Monoclinic CsK2Au3Br6 from first principles

CsK2Au3Br6 was modelled from KAuBr2 (R-3m) by replacing 33.3% of the K by Cs in an ordered pattern.

How was it computed?
Structure relaxed by PBEsol in our DFT code. Also run on that structure: the hybrid DD-RSH-CAM+SOC (our DFT code). Relaxed separately: the hybrid HSE06 (our DFT code).

Computing times, on virtual CPUs of a shared AMD EPYC server
Method | k-points | One run
PBEsol (our DFT code) | 4×4×4 | 75 s on 1 CPU
r2SCAN (our DFT code) | 4×4×4 | 34 s on 2 CPUs
DD-RSH-CAM+SOC (our DFT code) | 2×2×2 | 3.7 min on 4 CPUs
HSE06 (our DFT code) | 2×2×2 | 41 s on 2 CPUs
One run is the wall time to compute the 12-atom cell from scratch, at fixed geometry with those k-points, plus any analysis of its bands, orbitals and charges, which differs between methods. One run of DD-RSH-CAM+SOC (our DFT code) leaves out the run for its permittivity. Semilocal runs correct the energies, forces and stresses of HSE06 (our DFT code) for a coarse k-mesh, and a single run's time leaves them out.

The formation energy's elemental references include the Br2 molecule. DD-RSH-CAM is a range-separated dielectric-dependent hybrid on PBE, with full exact exchange at short range and a share 1/ε∞ at long range. Its range is here the published mean, and isn't fitted. By the cell's electronic permittivity in r2SCAN, 1/ε∞ is 41.5%. The HSE06 k-mesh is coarse, which can put its gap about 0.05 eV off.

Where are the atoms?
The crystal is monoclinic (C2/m). Its primitive cell in POSCAR format:
CsK2Au3Br6
1.0
2.7125 -1.5661 -7.3241
0.0126 -9.4549 0.016
-8.1945 -4.7166 -0.016
Cs K Br Au
1 2 6 3
Direct
0 0 0
0 0.3327 0.3327
0 0.6673 0.6673
0.8236 0.414 0.586
0.8239 0.7021 0.9431
0.8239 0.0569 0.2979
0.1761 0.2979 0.0569
0.1764 0.586 0.414
0.1761 0.9431 0.7021
0.5 0.5 0.5
0.5 0.8232 0.8232
0.5 0.1768 0.1768

What does the calculation predict?
Band gap (eV): PBEsol gives 3.19, HSE06 gives 4.44, DD-RSH-CAM+SOC gives 6.63
Formation energy (eV/atom): PBEsol gives −0.969, HSE06 gives −1.109
Volume per atom (Å³): PBEsol gives 47.39, HSE06 gives 49.71
Bulk modulus (GPa): HSE06 gives 8

In PBEsol the gap is indirect; the valence edge is mainly Br p and Au d. Local-orbital optB88-vdW in the program CP2K has no result, as its relaxation didn't settle in 14 steps. M11-L in the program VASP has no result, as it failed a test of convergence.

What is known of its stability?
At 0 K, PBEsol finds almost no stiffness against one strain, though HSE06 finds no imaginary vibration at the zone centre.